Computed properties of YHfCoAs2 (P63mc)

The starting structure is a calculated one, made by putting other elements into a structure from the Materials Project or the Crystallography Open Database and relaxing it with the learned potential PET-OMat.

Method
Our DFT code relaxed the cell in r2SCAN, with our DFT code's soft PAW datasets, plane waves to 500 eV, Gaussian smearing of 0.02 eV. That geometry also served for the hybrid HSE06 (our DFT code). A copy was also relaxed with PBEsol (our DFT code) and the machine-learned potential PET-OMat-S+D3(BJ).

Computing times, on virtual CPUs of a shared AMD EPYC server
Method | k-points | One run
r2SCAN (our DFT code) | 8×8×2 | 71 s on 1 CPU
r2SCAN (VASP) | 8×8×2 | not given
PBEsol (our DFT code) | 8×8×2 | 40 s on 1 CPU
r2SCAN+rVV10 (our DFT code) | 8×8×2 | 45 s on 1 CPU
HSE06 (our DFT code) | 6×6×2 | 2.1 min on 2 CPUs
HISS+SOC (our DFT code) | 5×5×1 | 3.4 min on 4 CPUs
PET-OMat-S+D3(BJ) | n/a | under 1 s on 1 CPU
One run is the wall time to compute the 10-atom cell from scratch, at fixed geometry with those k-points, plus any analysis of its bands, orbitals and charges, which differs between methods. Semilocal runs correct the energies, forces and stresses of HSE06 (our DFT code) for a coarse k-mesh, and a single run's time leaves them out.

The properties listed below are for a state with no moment on Co. The HSE06 k-mesh is coarse, which can put its gap about 0.1 eV off.

Properties
Property | r2SCAN | HSE06 | PBEsol | PET-OMat-S+D3(BJ)
Band gap (eV) | 0.14 | 0.30 | 0.13 | n/a
Formation energy (eV/atom) | −1.193 | n/a | −1.151 | −1.138
Volume per atom (Å³) | 18.71 | n/a | 18.20 | 18.21
Bulk modulus (GPa) | n/a | n/a | 124 | 123
Shear modulus (GPa) | n/a | n/a | 74 | 71
Debye temperature from elasticity (K) | n/a | n/a | 367 | 360

The r2SCAN gap is so narrow that the bands may be crossed or inverted.

Stability
At 0 K, PBEsol finds no imaginary vibration at the zone centre.

Structure
The crystal is hexagonal (P63mc). Its primitive cell in extended XYZ format, in Å:
10
Lattice="4.0374 0 0 -2.0187 3.4965 0 0 0 13.2525" pbc="T T T"
Co 0 0 2.38
Co 0 0 9.006
As 0 0 4.847
As 0 0 11.473
As 0 2.331 8.344
As 2.019 1.165 1.718
Y 0 2.331 13.249
Y 2.019 1.165 6.622
Hf 0 2.331 3.448
Hf 2.019 1.165 10.074